Ta2NbPO10 (Cm)

This crystal was built from Ta2NbVO10 (Cm; itself made from Ta2O5 by substitution) by replacing V by P.

Structure relaxed by PBEsol in the program VASP. Also run on that structure: the hybrid HSE06 (Quantum ESPRESSO). Relaxed separately: the machine-learned potential PET-OMat-S.

Computing times, on virtual CPUs of a shared Intel Xeon server
Method | k-points | One run
PBEsol (VASP) | 5×5×4 | not given
SCAN (VASP) | 5×5×4 | not given
HSE06 (Quantum ESPRESSO) | 3×3×2 | 6.2 min on 16 CPUs
PET-OMat-S | n/a | under 1 s on 1 CPU
One run is the wall time to compute the 14-atom cell from scratch, at fixed geometry with those k-points, plus any analysis of its bands, orbitals and charges, which differs between methods.

An atom moved by 0.8 Å as the cell relaxed, so its bonds may not be those that it was built with. The cell's proportions changed by 22% as it relaxed. The HSE06 k-mesh misses a band edge, which was reached by a step of 0.22 eV along the PBEsol bands. The formation energy's elemental references include orthorhombic P.

The crystal is monoclinic (Cm). Its primitive cell in fractional coordinates:
a, b, c = 5.048, 5.048, 7.065 Å; α, β, γ = 108.5°, 108.5°, 90.69°
O 0.3073 0.7736 0.7896
O 0.2878 0.8221 0.2957
O 0.2892 0.2892 0.7384
O 0.6221 0.6221 0.0651
O 0.8549 0.8549 0.4505
O 0.7736 0.3073 0.7896
O 0.8221 0.2878 0.2957
O 0.8156 0.8156 0.885
O 0.2116 0.2116 0.1037
O 0.4947 0.4947 0.5414
P 0.5402 0.5402 0.7943
Nb 0.5042 0.5042 0.2889
Ta 0.0382 0.0382 0.7601
Ta 0.9383 0.9383 0.202

At 0 K, PET-OMat-S finds it unstable, with imaginary vibration in a supercell of 56 atoms (down to 30i cm⁻¹).

Property | Method and value
Band gap (eV) | PBEsol gives 2.17, HSE06 gives 3.72
Formation energy (eV/atom) | PBEsol gives −2.612
Volume per atom (Å³) | PBEsol gives 11.47, PET-OMat-S gives 11.92
Bulk modulus (GPa) | PET-OMat-S gives 129

In PBEsol the gap is indirect; the valence edge is mainly O p; the conduction edge is mainly Nb d and Ta d.